Relaxed structures: Zr2PbO3

In Zr2PbO3, every Pb atom was replaced by Si or Sn. Each began in the structure of Zr2PbO3, and the atoms and the lattice relaxed within its symmetry.

Zr2SnO3 (P-6m2), held on the lattice of Zr2PbO3, relaxed in PBEsol (Quantum ESPRESSO):
{"group": "P-6m2", "cell": {"a": 3.135, "c": 10.108}, "sites": [["O", "1b", 0, 0, 0.5], ["O", "2g", 0, 0, 0.2372], ["Sn", "1e", "2/3", "1/3", 0], ["Zr", "2i", "2/3", "1/3", 0.3513]]}
